Relaxed structures: TiWC

Films of TiWC with (11-20) faces were cut to different thicknesses. Each has the bulk's composition, and bare surfaces. The in-plane lattice was held at the bulk's, and all atoms relaxed.

The (11-20) surface of TiWC (P3m1), 4.5 Å film, relaxed in PBEsol (GPAW):
9
Lattice="4.7932 0 0 0 5.1668 0 0 0 15.9832" pbc="T T F"
C 4.755 2.575 6.49
Ti 1.192 4.201 6.535
W 3.558 0.988 6.775
Ti 1.248 1.723 7.992
W 3.59 3.482 7.992
C 0.117 5.1 7.992
W 3.558 0.988 9.209
Ti 1.192 4.201 9.448
C 4.755 2.575 9.493

The (11-20) surface of TiWC (P3m1), 6.0 Å film, relaxed in PBEsol (GPAW):
12
Lattice="4.7932 0 0 0 5.1668 0 0 0 17.4749" pbc="T T F"
C 4.746 2.548 6.46
Ti 1.196 4.212 6.535
W 3.543 0.991 6.74
Ti 1.234 1.717 7.966
W 3.615 3.464 7.966
C 0.045 5.152 7.97
W 3.615 0.881 9.508
C 0.045 2.569 9.505
Ti 1.234 4.301 9.509
W 3.543 3.574 10.735
Ti 1.196 1.628 10.94
C 4.746 5.132 11.015

The (11-20) surface of TiWC (P3m1), 7.5 Å film, relaxed in PBEsol (GPAW):
15
Lattice="4.7932 0 0 0 5.1668 0 0 0 18.9665" pbc="T T F"
C 4.737 2.55 6.5
Ti 1.155 4.232 6.523
W 3.56 0.95 6.709
Ti 1.266 1.714 7.945
W 3.583 3.47 7.964
C 0.046 5.152 7.972
W 3.626 0.885 9.483
C 0.028 2.593 9.483
Ti 1.205 4.304 9.483
Ti 1.266 1.714 11.022
W 3.583 3.47 11.002
C 0.046 5.152 10.995
W 3.56 0.95 12.258
Ti 1.155 4.232 12.444
C 4.737 2.55 12.467
